Relaxed structures: Sb2SeTe2

In a sheet of Sb2SeTe2, every Sb atom was replaced by Sc, Ga, As or Bi. Each began in the structure of Sb2SeTe2, and the atoms and the in-plane lattice relaxed within its symmetry.

A sheet of As2SeTe2, relaxed in PBEsol (VASP):
5
Lattice="3.918 0 0 -1.959 3.3931 0 0 0 19.6513" pbc="T T F"
Te 1.959 1.131 6.546
As 0 0 8.17
Se 0 2.262 9.826
As 1.959 1.131 11.481
Te 0 0 13.105

A sheet of As2SeTe2, held on the lattice of Sb2SeTe2, relaxed in PBEsol (VASP):
5
Lattice="4.1594 0 0 -2.0797 3.6021 0 0 0 20.0273" pbc="T T F"
Te 2.08 1.201 6.922
As 0 0 8.453
Se 0 2.401 10.014
As 2.08 1.201 11.574
Te 0 0 13.105
